Relaxed structures: NbC

In NbC, every Nb atom was replaced by Ti, Zr or Ta. Each began in the structure of NbC, and the atoms and the lattice relaxed within its symmetry.

ZrC (Fm-3m), held on the lattice of NbC, relaxed in PBE (ABINIT):
{"group": "Fm-3m", "cell": {"a": 4.488}, "sites": [["C", "4b", 0, 0, 0.5], ["Zr", "4a", 0, 0, 0]]}
